Relaxed structures: GeSe

In GeSe, every Ge atom was replaced by Sn or Pb. Each began in the structure of GeSe, and the atoms and the lattice relaxed within its symmetry.

SnSe (Fm-3m), held on the lattice of GeSe, relaxed in PBEsol (Quantum ESPRESSO):
{"group": "Fm-3m", "cell": {"a": 5.558}, "sites": [["Se", "4b", 0, 0, 0.5], ["Sn", "4a", 0, 0, 0]]}

SnSe (Fm-3m), held on the lattice of GeSe, relaxed in PBE (VASP):
{"group": "Fm-3m", "cell": {"a": 5.665}, "sites": [["Se", "4b", 0, 0, 0.5], ["Sn", "4a", 0, 0, 0]]}
